Relaxed structures: InGa3PSb3

A uniaxial stress strained InGa3PSb3 along [1-100]. Positive strain is tensile. Indices refer to the conventional cell of the ordered crystal (P3m1). The atoms and the rest of the lattice relaxed, so that the only stress is the imposed one.

InGa3PSb3 (P3m1), relaxed in r2SCAN+rVV10:
{"group": "P3m1", "cell": {"a": 4.26, "c": 14.142}, "sites": [["Ga", "1a", 0, 0, 0.7455], ["Ga", "1c", "2/3", "1/3", 0.4926], ["Ga", "1c", "2/3", "1/3", 0.9974], ["In", "1a", 0, 0, 0.2676], ["P", "1a", 0, 0, 0.4476], ["Sb", "1a", 0, 0, 0.933], ["Sb", "1c", "2/3", "1/3", 0.1832], ["Sb", "1c", "2/3", "1/3", 0.6811]]}

InGa3PSb3 (P3m1), -1% uniaxial strain along [1-100], relaxed in r2SCAN:
{"group": "Cm", "cell": {"a": 7.342, "b": 4.297, "c": 14.213, "beta": 90.02}, "sites": [["Ga", "2a", 0.1663, 0.5, 0.0024], ["Ga", "2a", 0.168, 0.5, 0.5072], ["Ga", "2a", 0.4998, 0.5, 0.2544], ["In", "2a", 0.0002, 0, 0.7325], ["P", "2a", 0.0016, 0, 0.5528], ["Sb", "2a", 0.0013, 0, 0.0671], ["Sb", "2a", 0.1645, 0.5, 0.8168], ["Sb", "2a", 0.1649, 0.5, 0.3189]]}

InGa3PSb3 (P3m1), -1% uniaxial strain along [1-100], relaxed in PBEsol:
{"group": "Cm", "cell": {"a": 7.308, "b": 4.279, "c": 14.152, "beta": 90.01}, "sites": [["Ga", "2a", 0.1663, 0.5, 0.0024], ["Ga", "2a", 0.1679, 0.5, 0.5085], ["Ga", "2a", 0.4998, 0.5, 0.255], ["In", "2a", 0.0003, 0, 0.7309], ["P", "2a", 0.0019, 0, 0.5516], ["Sb", "2a", 0.0014, 0, 0.0674], ["Sb", "2a", 0.1644, 0.5, 0.8166], ["Sb", "2a", 0.1648, 0.5, 0.3196]]}

InGa3PSb3 (P3m1), -1% uniaxial strain along [1-100], relaxed in r2SCAN+rVV10:
{"group": "Cm", "cell": {"a": 7.304, "b": 4.277, "c": 14.16, "beta": 90.01}, "sites": [["Ga", "2a", 0.1664, 0.5, 0.0025], ["Ga", "2a", 0.168, 0.5, 0.5073], ["Ga", "2a", 0.4998, 0.5, 0.2544], ["In", "2a", 0.0001, 0, 0.7321], ["P", "2a", 0.0018, 0, 0.5524], ["Sb", "2a", 0.0014, 0, 0.0672], ["Sb", "2a", 0.1643, 0.5, 0.817], ["Sb", "2a", 0.1648, 0.5, 0.3191]]}

InGa3PSb3 (P3m1), -1% uniaxial strain along [1-100], relaxed in HSE06:
{"group": "Cm", "cell": {"a": 7.348, "b": 4.3, "c": 14.207, "beta": 90.02}, "sites": [["Ga", "2a", 0.1662, 0.5, 0.0022], ["Ga", "2a", 0.1679, 0.5, 0.5072], ["Ga", "2a", 0.4999, 0.5, 0.2542], ["In", "2a", 0.0003, 0, 0.7332], ["P", "2a", 0.0015, 0, 0.5534], ["Sb", "2a", 0.0012, 0, 0.0668], ["Sb", "2a", 0.1646, 0.5, 0.8162], ["Sb", "2a", 0.165, 0.5, 0.3189]]}

InGa3PSb3 (P3m1), -2% uniaxial strain along [1-100], relaxed in r2SCAN:
{"group": "Cm", "cell": {"a": 7.268, "b": 4.313, "c": 14.231, "beta": 90.03}, "sites": [["Ga", "2a", 0.1661, 0.5, 0.0023], ["Ga", "2a", 0.1691, 0.5, 0.5071], ["Ga", "2a", 0.4997, 0.5, 0.2543], ["In", "2a", 0.0004, 0, 0.7321], ["P", "2a", 0.0033, 0, 0.5528], ["Sb", "2a", 0.0027, 0, 0.0673], ["Sb", "2a", 0.1622, 0.5, 0.817], ["Sb", "2a", 0.1632, 0.5, 0.3191]]}

InGa3PSb3 (P3m1), -2% uniaxial strain along [1-100], relaxed in PBEsol:
{"group": "Cm", "cell": {"a": 7.234, "b": 4.296, "c": 14.171, "beta": 90.02}, "sites": [["Ga", "2a", 0.1662, 0.5, 0.0023], ["Ga", "2a", 0.169, 0.5, 0.5084], ["Ga", "2a", 0.4995, 0.5, 0.2548], ["In", "2a", 0.0004, 0, 0.7306], ["P", "2a", 0.0039, 0, 0.5516], ["Sb", "2a", 0.0031, 0, 0.0676], ["Sb", "2a", 0.1619, 0.5, 0.8168], ["Sb", "2a", 0.1628, 0.5, 0.3198]]}

InGa3PSb3 (P3m1), -2% uniaxial strain along [1-100], relaxed in r2SCAN+rVV10:
{"group": "Cm", "cell": {"a": 7.231, "b": 4.293, "c": 14.179, "beta": 90.02}, "sites": [["Ga", "2a", 0.1663, 0.5, 0.0024], ["Ga", "2a", 0.1691, 0.5, 0.5072], ["Ga", "2a", 0.4996, 0.5, 0.2542], ["In", "2a", 0.0002, 0, 0.7318], ["P", "2a", 0.0036, 0, 0.5524], ["Sb", "2a", 0.0031, 0, 0.0674], ["Sb", "2a", 0.1619, 0.5, 0.8173], ["Sb", "2a", 0.1629, 0.5, 0.3193]]}

InGa3PSb3 (P3m1), -2% uniaxial strain along [1-100], relaxed in HSE06:
{"group": "Cm", "cell": {"a": 7.273, "b": 4.315, "c": 14.224, "beta": 90.02}, "sites": [["Ga", "2a", 0.1661, 0.5, 0.0021], ["Ga", "2a", 0.1692, 0.5, 0.5071], ["Ga", "2a", 0.4997, 0.5, 0.2541], ["In", "2a", 0.0003, 0, 0.7329], ["P", "2a", 0.0032, 0, 0.5534], ["Sb", "2a", 0.0027, 0, 0.067], ["Sb", "2a", 0.1623, 0.5, 0.8164], ["Sb", "2a", 0.1632, 0.5, 0.3191]]}

InGa3PSb3 (P3m1), -3% uniaxial strain along [1-100], relaxed in r2SCAN:
{"group": "Cm", "cell": {"a": 7.194, "b": 4.33, "c": 14.247, "beta": 90.03}, "sites": [["Ga", "2a", 0.166, 0.5, 0.0022], ["Ga", "2a", 0.1702, 0.5, 0.5071], ["Ga", "2a", 0.4995, 0.5, 0.2542], ["In", "2a", 0.0005, 0, 0.7318], ["P", "2a", 0.0052, 0, 0.5527], ["Sb", "2a", 0.0045, 0, 0.0675], ["Sb", "2a", 0.1597, 0.5, 0.8172], ["Sb", "2a", 0.1612, 0.5, 0.3193]]}

InGa3PSb3 (P3m1), -3% uniaxial strain along [1-100], relaxed in PBEsol:
{"group": "Cm", "cell": {"a": 7.16, "b": 4.314, "c": 14.189, "beta": 90.03}, "sites": [["Ga", "2a", 0.1664, 0.5, 0.0022], ["Ga", "2a", 0.1697, 0.5, 0.5082], ["Ga", "2a", 0.4993, 0.5, 0.2547], ["In", "2a", 0.0003, 0, 0.7303], ["P", "2a", 0.0058, 0, 0.5517], ["Sb", "2a", 0.0053, 0, 0.0678], ["Sb", "2a", 0.1592, 0.5, 0.817], ["Sb", "2a", 0.1607, 0.5, 0.32]]}

InGa3PSb3 (P3m1), -3% uniaxial strain along [1-100], relaxed in r2SCAN+rVV10:
{"group": "Cm", "cell": {"a": 7.157, "b": 4.31, "c": 14.196, "beta": 90.02}, "sites": [["Ga", "2a", 0.1664, 0.5, 0.0023], ["Ga", "2a", 0.17, 0.5, 0.5072], ["Ga", "2a", 0.4994, 0.5, 0.2541], ["In", "2a", 0.0002, 0, 0.7314], ["P", "2a", 0.0055, 0, 0.5524], ["Sb", "2a", 0.0051, 0, 0.0677], ["Sb", "2a", 0.1592, 0.5, 0.8175], ["Sb", "2a", 0.1609, 0.5, 0.3195]]}

InGa3PSb3 (P3m1), -3% uniaxial strain along [1-100], relaxed in HSE06:
{"group": "Cm", "cell": {"a": 7.199, "b": 4.33, "c": 14.241, "beta": 90.01}, "sites": [["Ga", "2a", 0.1662, 0.5, 0.002], ["Ga", "2a", 0.1703, 0.5, 0.5069], ["Ga", "2a", 0.4995, 0.5, 0.2539], ["In", "2a", 0.0001, 0, 0.7326], ["P", "2a", 0.005, 0, 0.5534], ["Sb", "2a", 0.0045, 0, 0.0672], ["Sb", "2a", 0.1598, 0.5, 0.8167], ["Sb", "2a", 0.1613, 0.5, 0.3193]]}

InGa3PSb3 (P3m1), -3% uniaxial strain along [1-100], other dimensions held, relaxed in r2SCAN:
{"group": "Cm", "cell": {"a": 7.194, "b": 4.282, "c": 14.194, "beta": 90.0}, "sites": [["Ga", "2a", 0.1662, 0.5, 0.9978], ["Ga", "2a", 0.1693, 0.5, 0.4929], ["Ga", "2a", 0.4996, 0.5, 0.7459], ["In", "2a", 0.0004, 0, 0.2685], ["P", "2a", 0.0039, 0, 0.4475], ["Sb", "2a", 0.0033, 0, 0.9323], ["Sb", "2a", 0.1615, 0.5, 0.1825], ["Sb", "2a", 0.1626, 0.5, 0.6805]]}

InGa3PSb3 (P3m1), -3% uniaxial strain along [1-100], other dimensions held, relaxed in PBEsol:
{"group": "Cm", "cell": {"a": 7.16, "b": 4.262, "c": 14.133, "beta": 90.0}, "sites": [["Ga", "2a", 0.1666, 0.5, 0.9978], ["Ga", "2a", 0.1688, 0.5, 0.4917], ["Ga", "2a", 0.4995, 0.5, 0.7454], ["In", "2a", 0.0001, 0, 0.2701], ["P", "2a", 0.0043, 0, 0.4487], ["Sb", "2a", 0.0039, 0, 0.9319], ["Sb", "2a", 0.1611, 0.5, 0.1827], ["Sb", "2a", 0.1624, 0.5, 0.6797]]}

InGa3PSb3 (P3m1), -3% uniaxial strain along [1-100], other dimensions held, relaxed in r2SCAN+rVV10:
{"group": "Cm", "cell": {"a": 7.157, "b": 4.26, "c": 14.144, "beta": 90.0}, "sites": [["Ga", "2a", 0.1666, 0.5, 0.9977], ["Ga", "2a", 0.1691, 0.5, 0.4929], ["Ga", "2a", 0.4995, 0.5, 0.746], ["In", "2a", 0, 0, 0.2689], ["P", "2a", 0.0041, 0, 0.4478], ["Sb", "2a", 0.0038, 0, 0.9321], ["Sb", "2a", 0.1611, 0.5, 0.1822], ["Sb", "2a", 0.1624, 0.5, 0.6803]]}

InGa3PSb3 (P3m1), -3% uniaxial strain along [1-100], other dimensions held, relaxed in HSE06:
{"group": "Cm", "cell": {"a": 7.199, "b": 4.285, "c": 14.187, "beta": 90.0}, "sites": [["Ga", "2a", 0.1662, 0.5, 0.998], ["Ga", "2a", 0.1693, 0.5, 0.493], ["Ga", "2a", 0.4997, 0.5, 0.7461], ["In", "2a", 0.0003, 0, 0.2677], ["P", "2a", 0.0038, 0, 0.4469], ["Sb", "2a", 0.0033, 0, 0.9326], ["Sb", "2a", 0.1616, 0.5, 0.1831], ["Sb", "2a", 0.1626, 0.5, 0.6806]]}
